Relaxed structures: Mo4Cr4CN7

The amount of Cu in Mo4Cr4CN7 was varied, by putting it in place of one Cr atom (site 3 of 4) in cells of 48 and 16 atoms. In each cell the atoms and the lattice relaxed.

Mo4Cr4CN7 (P3m1), relaxed in PBEsol (SIESTA) (doubtful):
{"group": "P3m1", "cell": {"a": 2.76, "c": 21.647}, "sites": [["C", "1a", 0, 0, 0.303], ["Cr", "1b", "1/3", "2/3", 0.1277], ["Cr", "1b", "1/3", "2/3", 0.2443], ["Cr", "1b", "1/3", "2/3", 0.6268], ["Cr", "1b", "1/3", "2/3", 0.8771], ["Mo", "1b", "1/3", "2/3", 0.0023], ["Mo", "1b", "1/3", "2/3", 0.3686], ["Mo", "1b", "1/3", "2/3", 0.5016], ["Mo", "1b", "1/3", "2/3", 0.7519], ["N", "1a", 0, 0, 0.4338], ["N", "1a", 0, 0, 0.8196], ["N", "1a", 0, 0, 0.9344], ["N", "1c", "2/3", "1/3", 0.0698], ["N", "1c", "2/3", "1/3", 0.1848], ["N", "1c", "2/3", "1/3", 0.5697], ["N", "1c", "2/3", "1/3", 0.6846]]}

Cu substituting for Cr (site 3 of 4) in Mo4Cr4CN7 (P3m1), 25% Cu, relaxed in PBE (our DFT code) (doubtful):
16
Lattice="-1.4279 -2.4382 -0.0031 2.8254 0.0175 0.0012 0.0093 0.0224 21.9053" pbc="T T T"
Mo 1.356 -0.814 0.088
N -0.053 -1.63 1.547
Cr 1.366 -0.813 2.807
N -0.053 -1.634 4.046
Cr 1.363 -0.818 5.342
C 2.776 -0.004 6.61
Mo 1.363 -0.821 8.032
N 2.777 -0.006 9.402
Mo 1.323 -0.848 10.94
N -0.025 -1.624 12.221
Cu 1.972 -0.453 13.747
N -0.021 -1.588 15.269
Mo 1.343 -0.799 16.547
N 2.778 0.027 18.075
Cr 1.359 -0.793 19.269
N 2.78 0.026 20.549

Cu substituting for Cr (site 3 of 4) in Mo4Cr4CN7 (P3m1), 25% Cu, relaxed in r2SCAN (our DFT code) (doubtful):
16
Lattice="-1.4232 -2.4279 -0.0025 2.8143 0.0186 0.002 0.0154 0.0132 21.7696" pbc="T T T"
Mo 1.352 -0.815 0.085
N -0.053 -1.627 1.547
Cr 1.359 -0.811 2.793
N -0.056 -1.627 4.027
Cr 1.354 -0.813 5.309
C 2.761 -0.001 6.573
Mo 1.353 -0.814 7.989
N 2.76 -0.002 9.357
Mo 1.312 -0.839 10.891
N -0.026 -1.611 12.173
Cu 1.988 -0.445 13.664
N -0.009 -1.596 15.15
Mo 1.347 -0.813 16.429
N 2.776 0.011 17.954
Cr 1.361 -0.806 19.142
N 2.776 0.011 20.403

Cu substituting for Cr (site 3 of 4) in Mo4Cr4CN7 (P3m1), 25% Cu, relaxed in PBEsol (SIESTA) (doubtful):
16
Lattice="-1.4117 -2.4157 -0.0024 2.7978 0.0147 0.0021 0.0163 0.0123 21.7726" pbc="T T T"
Mo 1.348 -0.812 0.089
N -0.049 -1.619 1.543
Cr 1.353 -0.809 2.79
N -0.051 -1.62 4.019
Cr 1.349 -0.811 5.304
C 2.747 -0.005 6.561
Mo 1.348 -0.812 7.984
N 2.746 -0.005 9.35
Mo 1.312 -0.834 10.872
N -0.027 -1.607 12.156
Cu 1.943 -0.467 13.667
N -0.007 -1.59 15.172
Mo 1.348 -0.807 16.453
N 2.765 0.01 17.97
Cr 1.361 -0.801 19.157
N 2.765 0.009 20.42
